TaTiMoPt (I4/mmm)

This crystal was modelled from Nb2MoPt (P4/mmm) by replacing Nb by Ti, then replacing 50% of the Ti by Ta in an ordered pattern.

Method
r2SCAN: meta-GGA DFT (our DFT code), gave the structure
HSE06: hybrid DFT (our DFT code), relaxed for itself
PBEsol: plane-wave DFT (our DFT code), relaxed for itself

Computing times, on virtual CPUs of a shared AMD EPYC server
Method | k-points | One run
r2SCAN (our DFT code) | 8×8×8 | 68 s on 1 CPU
r2SCAN (GPAW) | 8×8×8 | not given
PBEsol (our DFT code) | 8×8×8 | 48 s on 1 CPU
OFR2 (VASP) | 8×8×8 | not given
r2SCAN+SOC (our DFT code) | 8×8×8 | 95 s on 2 CPUs
HSE06 (our DFT code) | 7×7×7 | 85 s on 8 CPUs
HSEsol (our DFT code) | 7×7×7 | 57 s on 8 CPUs
PBEsol+DMFT (w2dynamics) | 8×8×8 | not given
One run is the wall time to compute the 8-atom cell from scratch, at fixed geometry with those k-points, plus any analysis of its bands, orbitals and charges, which differs between methods. DMFT's k-points and times are for primitive cells, which can have fewer atoms, and one run covers its bands and all the iterations of its loop.

HSE06 tends to make a metal's bands too wide and its moments too large, so a GGA is often nearer to measurement. The density of states is a broadened average over interpolated bands, and can be 20% or more from the value at the Fermi level itself.

Structure
The crystal is tetragonal (I4/mmm). Its primitive cell in POSCAR format:
TaTiMoPt
1.0
-3.2288 3.2288 0
-3.2288 -3.2288 0
3.2288 0 6.2026
Ta Ti Mo Pt
2 2 2 2
Direct
0.1207 0.1207 0.2413
0.3793 0.3793 0.7587
0.6213 0.6213 0.2425
0.8787 0.8787 0.7575
0 0.5 0
0.5 0 0
0.25 0.75 0.5
0.75 0.25 0.5

Stability
At 0 K, PBEsol finds no imaginary vibration at the zone centre. Its r2SCAN energy of mixing from Ti2MoPt and Ta2MoPt in the P4/mmm structure is −24 meV/atom.

Properties
Property | Method and value
Formation energy (eV/atom) | r2SCAN gives −0.553, HSE06 gives −0.596, PBEsol gives −0.513
Volume per atom (Å³) | r2SCAN gives 16.17, HSE06 gives 16.07, PBEsol gives 15.86
Bulk modulus (GPa) | PBEsol gives 228
Density of states within 0.4 eV of E_F (states/eV per atom) | r2SCAN gives 0.67, HSE06 gives 0.50, PBEsol gives 0.72
Shear modulus (GPa) | PBEsol gives 80
Debye temperature from elasticity (K) | PBEsol gives 322

It has no band gap in r2SCAN. It has none in HSE06 or HSEsol either. Dynamical mean-field theory (PBEsol+DMFT in w2dynamics; U = 3.2 eV and J = 0.53 eV on Mo d; U = 3.7 eV and J = 0.57 eV on Ti d) describes the paramagnet at 600 K. Such results depend on U and J. The paramagnet is a Fermi liquid. It has a mass enhancement of 1.1 and no large unscreened d moment.